Relaxed structures: TiPt2NiSi4

The amount of Al in TiPt2NiSi4 was varied, by putting it in place of one Si atom (site 3 of 4) in cells of 32, 16 and 8 atoms. In each cell the atoms and the lattice relaxed.

Al substituting for Si (site 3 of 4) in TiPt2NiSi4 (Pm), 6.25% Al, relaxed in PBE (VASP):
32
Lattice="0 -6.0462 -5.4908 0 -6.1969 5.4826 -7.0769 -0.0754 5.4867" pbc="T T T"
Pt 0 -8.053 -2.684
Si -3.516 -5.763 -1.768
Si 0 -5.712 -1.782
Si -1.813 -8.546 -0.901
Ni 0 -7.245 0.017
Pt -5.236 -4.938 -0.017
Pt -1.76 -4.896 -0.011
Ni -3.561 -7.31 0.06
Ni 0 -1.185 0.097
Al 0 -9.587 0.714
Si -3.556 -9.563 0.814
Si -3.521 -3.441 0.819
Si 0 -3.445 0.843
Si -1.762 -6.692 1.753
Si -5.319 -6.64 1.797
Si -1.758 -0.518 1.801
Ti -5.322 -10.424 2.708
Ti -1.799 -10.374 2.693
Ti -5.278 -4.252 2.697
Ti -1.755 -4.303 2.712
Pt 0 -8.155 2.767
Pt -3.555 -8.144 2.772
Pt -3.522 -2.023 2.776
Si -3.561 -5.838 3.719
Si 0 -5.836 3.783
Si -5.264 -8.621 4.585
Si -1.747 -8.637 4.602
Si -5.33 -2.515 4.607
Ni -3.516 -7.385 5.547
Pt -5.317 -4.971 5.476
Pt -1.841 -5.013 5.47
Si -5.315 -6.768 7.24

Al substituting for Si (site 3 of 4) in TiPt2NiSi4 (Pm), 12.5% Al, relaxed in PBE (VASP):
16
Lattice="3.5568 0.0679 -5.4666 3.5568 -0.0679 5.4666 3.5568 -6.1322 -0.0127" pbc="T T T"
Ti 5.3 -4.218 -2.764
Pt 3.557 -1.948 -2.675
Si 7.114 -5.759 -1.837
Si 5.386 -2.418 -0.885
Pt 5.419 -4.931 -0.029
Pt 8.808 -4.931 -0.029
Ni 3.557 -1.156 0.02
Ni 7.114 -1.159 0.113
Al 3.557 -3.5 0.726
Si 7.114 -3.431 0.829
Si 1.803 -0.546 1.774
Si 5.311 -0.546 1.774
Ti 5.371 -4.286 2.703
Pt 3.557 -2.038 2.761
Si 7.114 -5.838 3.77
Si 5.285 -2.486 4.582

Al substituting for Si (site 3 of 4) in TiPt2NiSi4 (Pm), 25% Al, relaxed in PBE (VASP):
8
Lattice="-3.5741 0 0 0 0.0617 -5.4556 0 -6.1555 -0.0207" pbc="T T T"
Ni 0 -1.06 -5.388
Al 0 -3.425 -4.717
Si -1.787 -0.491 -3.674
Ti -1.787 -4.242 -2.745
Pt 0 -1.982 -2.672
Si 0 -5.79 -1.781
Si -1.787 -2.389 -0.889
Pt -1.787 -4.996 -0.039
